Relaxed structures: La2Se2HF

Superlattices of La2Se2HF and La2S2HF were built with (0001) interfaces. Each has n planes of Se and then n of S, and n was varied. Each stands free: its atoms and lattice relaxed, so the two kinds of layer share one in-plane lattice. The two pure crystals are given unstrained, in the same structure.

La2Se2HF (P-6m2), relaxed in SCAN (VASP):
{"group": "P-6m2", "cell": {"a": 4.172, "c": 8.143}, "sites": [["F", "1c", "1/3", "2/3", 0], ["H", "1b", 0, 0, 0.5], ["La", "1a", 0, 0, 0], ["La", "1d", "1/3", "2/3", 0.5], ["Se", "2i", "2/3", "1/3", 0.2547]]}

La2SeSHF (P3m1), 1 + 1 superlattice, relaxed in PBEsol (our DFT code):
{"group": "P3m1", "cell": {"a": 4.111, "c": 7.764}, "sites": [["F", "1b", "1/3", "2/3", 0.0097], ["H", "1a", 0, 0, 0.4908], ["La", "1a", 0, 0, 0.0095], ["La", "1b", "1/3", "2/3", 0.4908], ["S", "1c", "2/3", "1/3", 0.2555], ["Se", "1c", "2/3", "1/3", 0.7436]]}

La2SeSHF (P3m1), 1 + 1 superlattice, relaxed in SCAN (VASP):
{"group": "P3m1", "cell": {"a": 4.144, "c": 7.918}, "sites": [["F", "1b", "1/3", "2/3", 0.0095], ["H", "1a", 0, 0, 0.4911], ["La", "1a", 0, 0, 0.009], ["La", "1b", "1/3", "2/3", 0.4912], ["S", "1c", "2/3", "1/3", 0.2543], ["Se", "1c", "2/3", "1/3", 0.7449]]}

La2SeSHF (P-6m2), 2 + 2 superlattice, relaxed in PBEsol (our DFT code):
{"group": "P-6m2", "cell": {"a": 4.111, "c": 15.532}, "sites": [["F", "2h", "1/3", "2/3", 0.2407], ["H", "1a", 0, 0, 0], ["H", "1b", 0, 0, 0.5], ["La", "1c", "1/3", "2/3", 0], ["La", "1d", "1/3", "2/3", 0.5], ["La", "2g", 0, 0, 0.2411], ["S", "2i", "2/3", "1/3", 0.1179], ["Se", "2i", "2/3", "1/3", 0.3738]]}

La2S2HF (P-6m2), relaxed in SCAN (VASP):
{"group": "P-6m2", "cell": {"a": 4.115, "c": 7.704}, "sites": [["F", "1c", "1/3", "2/3", 0], ["H", "1b", 0, 0, 0.5], ["La", "1a", 0, 0, 0], ["La", "1d", "1/3", "2/3", 0.5], ["S", "2i", "2/3", "1/3", 0.2547]]}
